Li3AlP2 (Ibam)

Li3AlP2 was derived from Na3AlP2 (Ibam) by replacing Na by Li.

Our DFT code relaxed the cell in r2SCAN, with our DFT code's soft PAW datasets, plane waves to 500 eV, Gaussian smearing of 0.1 eV. A copy was also relaxed with the hybrid HSE06 (our DFT code) and PBEsol (our DFT code).

Computing times, on virtual CPUs of a shared AMD EPYC server
Method | k-points | One run
r2SCAN (our DFT code) | 7×7×7 | 54 s on 1 CPU
PBEsol (our DFT code) | 7×7×7 | 36 s on 1 CPU
r2SCAN+SOC (our DFT code) | 7×7×7 | 86 s on 1 CPU
HSE06 (our DFT code) | 7×7×7 | 35 s on 6 CPUs
One run is the wall time to compute the 12-atom cell from scratch, at fixed geometry with those k-points, plus any analysis of its bands, orbitals and charges, which differs between methods.

The formation energy's elemental references include orthorhombic P.

The crystal is orthorhombic (Ibam). Its primitive cell in extended XYZ format, in Å:
12
Lattice="-2.749 6.2352 2.8636 2.749 -6.2352 2.8636 2.749 6.2352 -2.8636" pbc="T T T"
Li 0 0 4.295
Li 0 0 1.432
Li 1.404 3.946 2.864
Li 1.345 2.29 0
Li 1.404 8.525 0
Li 1.345 -2.29 2.864
Al 0 6.235 1.432
Al 2.749 0 1.432
P 4.012 1.425 0
P -1.263 4.81 2.864
P 1.263 4.81 0
P 1.486 1.425 2.864

Property | Method and value
Band gap (eV) | r2SCAN gives 1.88, HSE06 gives 2.12, PBEsol gives 1.35
Formation energy (eV/atom) | r2SCAN gives −0.789, HSE06 gives −0.767, PBEsol gives −0.684
Volume per atom (Å³) | r2SCAN gives 16.36, HSE06 gives 16.18, PBEsol gives 15.96
Bulk modulus (GPa) | PBEsol gives 42
Harmonic-mean electron mass (m_e) | r2SCAN gives 0.685, HSE06 gives 0.657, PBEsol gives 0.586

In r2SCAN the gap is indirect; the valence edge is mainly P p. HLE17 in the program VASP has no result, as it failed a test of convergence.

A sample of this composition has been made, with a cell that fits Cmce (quoted by Restle et al., 2020).

At 0 K, r2SCAN finds it unstable, with imaginary vibration at the zone centre (down to 29i cm⁻¹), though PBEsol finds no imaginary vibration at the zone centre.